Relaxed structures: SbSI

Superlattices of SbSI and AsSI were built with (001) interfaces. Each has n planes of Sb and then n of As, and n was varied. Indices refer to the conventional cell of the ordered crystal (Pnma). Each stands free: its atoms and lattice relaxed, so the two kinds of layer share one in-plane lattice. The two pure crystals are given unstrained, in the same structure.

SbSI (Pnma), relaxed in vdW-DF-cx (SIESTA):
{"group": "Pnma", "cell": {"a": 8.345, "b": 4.084, "c": 9.926}, "sites": [["I", "4c", 0.0024, 0.25, 0.3341], ["S", "4c", 0.1587, 0.75, 0.0565], ["Sb", "4c", 0.1382, 0.25, 0.8777]]}

SbAsS2I2 (Pmc21), 2 + 2 superlattice, relaxed in r2SCAN+D3(BJ) (VASP):
{"group": "Pmc2_1", "cell": {"a": 3.97, "b": 10.138, "c": 8.62}, "sites": [["As", "2b", 0.5, 0.3703, 0.404], ["I", "2a", 0, 0.4324, 0.0065], ["I", "2b", 0.5, 0.0822, 0.9808], ["S", "2a", 0, 0.2163, 0.3459], ["S", "2b", 0.5, 0.2967, 0.6521], ["Sb", "2a", 0, 0.1225, 0.6107]]}

SbAsS2I2 (Pmc21), 2 + 2 superlattice, relaxed in rev-vdW-DF2 (VASP):
{"group": "Pmc2_1", "cell": {"a": 3.976, "b": 10.112, "c": 8.502}, "sites": [["As", "2b", 0.5, 0.3701, 0.397], ["I", "2a", 0, 0.4304, 0.0071], ["I", "2b", 0.5, 0.085, 0.981], ["S", "2a", 0, 0.2137, 0.3421], ["S", "2b", 0.5, 0.2998, 0.6552], ["Sb", "2a", 0, 0.1232, 0.6176]]}

SbAsS2I2 (P21/m), 4 + 4 superlattice, relaxed in r2SCAN+D3(BJ) (VASP):
{"group": "P2_1/m", "cell": {"a": 8.603, "b": 3.966, "c": 20.334, "beta": 90.18}, "sites": [["As", "2e", 0.0871, 0.75, 0.5608], ["As", "2e", 0.416, 0.25, 0.3133], ["I", "2e", 0.0047, 0.75, 0.8326], ["I", "2e", 0.0261, 0.75, 0.3438], ["I", "2e", 0.4857, 0.25, 0.0888], ["I", "2e", 0.4858, 0.25, 0.5877], ["S", "2e", 0.152, 0.25, 0.485], ["S", "2e", 0.1551, 0.25, 0.976], ["S", "2e", 0.3349, 0.75, 0.7231], ["S", "2e", 0.358, 0.75, 0.2364], ["Sb", "2e", 0.1189, 0.75, 0.0631], ["Sb", "2e", 0.3773, 0.25, 0.8101]]}

SbAsS2I2 (P21/m), 4 + 4 superlattice, relaxed in rev-vdW-DF2 (VASP):
{"group": "P2_1/m", "cell": {"a": 8.489, "b": 3.972, "c": 20.281, "beta": 90.07}, "sites": [["As", "2e", 0.0937, 0.75, 0.5608], ["As", "2e", 0.4102, 0.25, 0.3135], ["I", "2e", 0.0038, 0.75, 0.8313], ["I", "2e", 0.0269, 0.75, 0.3426], ["I", "2e", 0.4843, 0.25, 0.5863], ["I", "2e", 0.485, 0.25, 0.0878], ["S", "2e", 0.1555, 0.25, 0.4837], ["S", "2e", 0.1584, 0.25, 0.9741], ["S", "2e", 0.3308, 0.75, 0.7216], ["S", "2e", 0.3552, 0.75, 0.2355], ["Sb", "2e", 0.1261, 0.75, 0.0625], ["Sb", "2e", 0.3698, 0.25, 0.8098]]}

SbAsS2I2 (P21/m), 4 + 4 superlattice, relaxed in vdW-DF-cx (SIESTA):
{"group": "P2_1/m", "cell": {"a": 8.296, "b": 3.962, "c": 19.827, "beta": 90.26}, "sites": [["As", "2e", 0.1065, 0.75, 0.5611], ["As", "2e", 0.3964, 0.25, 0.3133], ["I", "2e", 0.0034, 0.25, 0.1713], ["I", "2e", 0.0236, 0.75, 0.3401], ["I", "2e", 0.4906, 0.25, 0.5836], ["I", "2e", 0.4923, 0.25, 0.0854], ["S", "2e", 0.1583, 0.25, 0.4806], ["S", "2e", 0.1607, 0.25, 0.9704], ["S", "2e", 0.3295, 0.75, 0.7169], ["S", "2e", 0.3521, 0.75, 0.2318], ["Sb", "2e", 0.1392, 0.75, 0.0623], ["Sb", "2e", 0.3559, 0.25, 0.8089]]}

AsSI (Pnma), relaxed in r2SCAN+D3(BJ) (VASP):
{"group": "Pnma", "cell": {"a": 8.507, "b": 3.859, "c": 10.032}, "sites": [["As", "4c", 0.092, 0.25, 0.8772], ["I", "4c", 0.0183, 0.25, 0.3213], ["S", "4c", 0.1533, 0.75, 0.0354]]}

AsSI (Pnma), relaxed in rev-vdW-DF2 (VASP):
{"group": "Pnma", "cell": {"a": 8.389, "b": 3.867, "c": 10.011}, "sites": [["As", "4c", 0.0989, 0.25, 0.8773], ["I", "4c", 0.0184, 0.25, 0.3238], ["S", "4c", 0.1568, 0.75, 0.038]]}

AsSI (Pnma), relaxed in vdW-DF-cx (SIESTA):
{"group": "Pnma", "cell": {"a": 8.198, "b": 3.853, "c": 9.803}, "sites": [["As", "4c", 0.1121, 0.25, 0.8776], ["I", "4c", 0.0136, 0.25, 0.3292], ["S", "4c", 0.1594, 0.75, 0.0453]]}
